Relaxed structures: SrMgZn2F8

Biaxial strain was applied to SrMgZn2F8 in the (001) plane. Positive strain is tensile. Indices refer to the conventional cell of the ordered crystal (Cmmm). The atoms and the rest of the lattice relaxed, so that the only stress is the imposed one.

SrMgZn2F8 (Cmmm), +0.8% biaxial strain in the (001) plane, relaxed in r2SCAN:
{"group": "Cmmm", "cell": {"a": 6.746, "b": 7.088, "c": 6.607}, "sites": [["F", "4i", 0, 0.3314, 0], ["F", "4j", 0, 0.2972, 0.5], ["F", "8o", 0.2072, 0, 0.2886], ["Mg", "2d", 0, 0, 0.5], ["Sr", "2a", 0, 0, 0], ["Zn", "4l", 0, 0.5, 0.2669]]}

SrMgZn2F8 (Cmmm), +0.8% biaxial strain in the (001) plane, relaxed in PBEsol:
{"group": "Cmmm", "cell": {"a": 6.764, "b": 7.091, "c": 6.598}, "sites": [["F", "4i", 0, 0.3306, 0], ["F", "4j", 0, 0.2984, 0.5], ["F", "8o", 0.2066, 0, 0.2868], ["Mg", "2d", 0, 0, 0.5], ["Sr", "2a", 0, 0, 0], ["Zn", "4l", 0, 0.5, 0.266]]}

SrMgZn2F8 (Cmmm), +1.6% biaxial strain in the (001) plane, relaxed in r2SCAN:
{"group": "Cmmm", "cell": {"a": 6.799, "b": 7.144, "c": 6.568}, "sites": [["F", "4i", 0, 0.3312, 0], ["F", "4j", 0, 0.2978, 0.5], ["F", "8o", 0.2075, 0, 0.2888], ["Mg", "2d", 0, 0, 0.5], ["Sr", "2a", 0, 0, 0], ["Zn", "4l", 0, 0.5, 0.2666]]}

SrMgZn2F8 (Cmmm), +1.6% biaxial strain in the (001) plane, relaxed in PBEsol:
{"group": "Cmmm", "cell": {"a": 6.818, "b": 7.147, "c": 6.559}, "sites": [["F", "4i", 0, 0.3305, 0], ["F", "4j", 0, 0.2992, 0.5], ["F", "8o", 0.2068, 0, 0.287], ["Mg", "2d", 0, 0, 0.5], ["Sr", "2a", 0, 0, 0], ["Zn", "4l", 0, 0.5, 0.2658]]}

SrMgZn2F8 (Cmmm), +2.4% biaxial strain in the (001) plane, relaxed in r2SCAN:
{"group": "Cmmm", "cell": {"a": 6.853, "b": 7.2, "c": 6.532}, "sites": [["F", "4i", 0, 0.3312, 0], ["F", "4j", 0, 0.2986, 0.5], ["F", "8o", 0.2077, 0, 0.2888], ["Mg", "2d", 0, 0, 0.5], ["Sr", "2a", 0, 0, 0], ["Zn", "4l", 0, 0.5, 0.2663]]}

SrMgZn2F8 (Cmmm), +2.4% biaxial strain in the (001) plane, relaxed in PBEsol:
{"group": "Cmmm", "cell": {"a": 6.871, "b": 7.204, "c": 6.523}, "sites": [["F", "4i", 0, 0.3305, 0], ["F", "4j", 0, 0.3002, 0.5], ["F", "8o", 0.2069, 0, 0.2871], ["Mg", "2d", 0, 0, 0.5], ["Sr", "2a", 0, 0, 0], ["Zn", "4l", 0, 0.5, 0.2655]]}

SrMgZn2F8 (Cmmm), +2.4% biaxial strain in the (001) plane, relaxed in r2SCAN+D4:
{"group": "Cmmm", "cell": {"a": 6.84, "b": 7.183, "c": 6.519}, "sites": [["F", "4i", 0, 0.3311, 0], ["F", "4j", 0, 0.298, 0.5], ["F", "8o", 0.2078, 0, 0.2889], ["Mg", "2d", 0, 0, 0.5], ["Sr", "2a", 0, 0, 0], ["Zn", "4l", 0, 0.5, 0.2663]]}

SrMgZn2F8 (Cmmm), +2.4% biaxial strain in the (001) plane, other dimensions held, relaxed in r2SCAN:
{"group": "Cmmm", "cell": {"a": 6.853, "b": 7.2, "c": 6.648}, "sites": [["F", "4i", 0, 0.3317, 0], ["F", "4j", 0, 0.3001, 0.5], ["F", "8o", 0.2068, 0, 0.2886], ["Mg", "2d", 0, 0, 0.5], ["Sr", "2a", 0, 0, 0], ["Zn", "4l", 0, 0.5, 0.2668]]}

SrMgZn2F8 (Cmmm), +2.4% biaxial strain in the (001) plane, other dimensions held, relaxed in PBEsol:
{"group": "Cmmm", "cell": {"a": 6.871, "b": 7.204, "c": 6.639}, "sites": [["F", "4i", 0, 0.331, 0], ["F", "4j", 0, 0.3017, 0.5], ["F", "8o", 0.206, 0, 0.2868], ["Mg", "2d", 0, 0, 0.5], ["Sr", "2a", 0, 0, 0], ["Zn", "4l", 0, 0.5, 0.2659]]}
